Computed properties of BaSnHfTiO6 (F-43m)

BaSnHfTiO6 was built from SrSnHfTiO6 (F-43m) by replacing Sr by Ba.

Method
PBEsol: plane-wave DFT (VASP), gave the structure
MACE-MPA-0: machine-learned potential, relaxed for itself
LAK: meta-GGA DFT (VASP), at the PBEsol geometry

Computing times, on virtual CPUs of a shared server
Method | k-points | One run
PBEsol (VASP) | 5×5×5 | 1.7 min on 1 CPU
LAK (VASP) | 5×5×5 | 3.8 min on 1 CPU
MACE-MPA-0 | n/a | under 1 s on 1 CPU
One run is the wall time to compute the 10-atom cell from scratch, at fixed geometry with those k-points, plus any analysis of its bands, orbitals and charges, which differs between methods.

A machine-learned potential finds that this structure, once disturbed, distorts and gains at least 44 meV per atom.

Structure
The crystal is cubic (F-43m). Its primitive cell in fractional coordinates:
a, b, c = 5.701, 5.701, 5.701 Å; α, β, γ = 60°, 60°, 60°
O 0.7438 0.2562 0.2562
O 0.2562 0.7438 0.7438
O 0.2562 0.7438 0.2562
O 0.7438 0.2562 0.7438
O 0.2562 0.2562 0.7438
O 0.7438 0.7438 0.2562
Ti 0.5 0.5 0.5
Ba 0.75 0.75 0.75
Sn 0.25 0.25 0.25
Hf 0 0 0

Hf has 6 O at 2.07 Å; Ti has 6 O at 1.97 Å.

Stability
At 0 K, MACE-MPA-0 finds it unstable, with imaginary vibration at the zone centre (down to 136i cm⁻¹).

Properties
Property | Method and value
Band gap (eV) | PBEsol gives 2.25, LAK gives 2.83
Formation energy (eV/atom) | PBEsol gives −2.887, MACE-MPA-0 gives −2.920
Volume per atom (Å³) | PBEsol gives 13.10, MACE-MPA-0 gives 13.62
Harmonic-mean electron mass (m_e) | PBEsol gives 0.668, LAK gives 0.785
Harmonic-mean hole mass (m_e) | PBEsol gives 0.82, LAK gives 0.87

In PBEsol the gap is indirect; the valence edge is mainly O p and Sn s; the conduction edge is mainly Ti d.